Computed properties of ZnMoO3 (R3c)

This crystal was derived from ZnTiO3 (R3c) by replacing Ti by Mo.

The geometry is from PBEsol (VASP, 520 eV cutoff) under symmetry constraints. Values from the machine-learned potential PET-OMat-S follow a separate relaxation.

Computing times, on virtual CPUs of a shared AMD EPYC server
Method | k-points | One run
PBEsol (VASP) | 7×7×7 | not given
r2SCAN (VASP) | 7×7×7 | not given
mTASK (VASP) | 7×7×7 | not given
HSE06 (VASP) | 4×4×4 | not given
PET-OMat-S | n/a | under 1 s on 1 CPU
PBEsol+DMFT (w2dynamics) | 10×10×10 | 13 min on 8 CPUs
One run is the wall time to compute the 10-atom cell from scratch, at fixed geometry with those k-points, plus any analysis of its bands, orbitals and charges, which differs between methods. DMFT's k-points and times are for primitive cells, which can have fewer atoms, and one run covers its bands and all the iterations of its loop.

The relaxed crystal lies within 0.1 Å of the higher symmetry R-3c. In a test of crystals so near a higher symmetry, about one in twenty had stopped over 1 meV per atom short of its minimum. The density of states is a broadened average over interpolated bands, and can be 20% or more from the value at the Fermi level itself.

The crystal is trigonal (R3c). Its primitive cell in extended XYZ format, in Å:
10
Lattice="2.6398 1.5241 4.3925 -2.6398 1.5241 4.3925 0 -3.0482 4.3925" pbc="T T T"
O -0.977 -1.355 4.867
O -0.685 1.523 4.867
O 1.662 -0.168 4.867
O -1.955 -0.001 7.063
O 0.978 -1.692 7.063
O 0.977 1.693 7.063
Mo 0 0 10.356
Mo 0 0 3.767
Zn 0 0 0.45
Zn 0 0 7.038

Property | Method and value
Formation energy (eV/atom) | PBEsol gives −1.638
Volume per atom (Å³) | PBEsol gives 10.60, PET-OMat-S gives 11.51
Bulk modulus (GPa) | PBEsol gives 208
Density of states at E_F (states/eV per atom) | PBEsol gives 0.54
Shear modulus (GPa) | PBEsol gives 73
Debye temperature from elasticity (K) | PBEsol gives 507
Highest phonon at Γ (cm⁻¹) | PBEsol gives 642, PET-OMat-S gives 665

It has no band gap in PBEsol, and the states at the Fermi level are mainly Mo d. Dynamical mean-field theory (PBEsol+DMFT in w2dynamics; U = 3.7 eV and J = 0.53 eV on Mo d; a static U of 8 eV on O p) describes the paramagnet at 600 K. Such results depend on U and J, and some true Mott insulators stay metals. The paramagnet is a metal whose quasiparticles are damped, so its mass enhancement is rough. It has a mass enhancement of 2.6 and unscreened d moments of up to 1.2 μB.

At 0 K, PBEsol finds no imaginary vibration at the zone centre, though PET-OMat-S finds it unstable, with imaginary vibration at the zone centre (down to 197i cm⁻¹).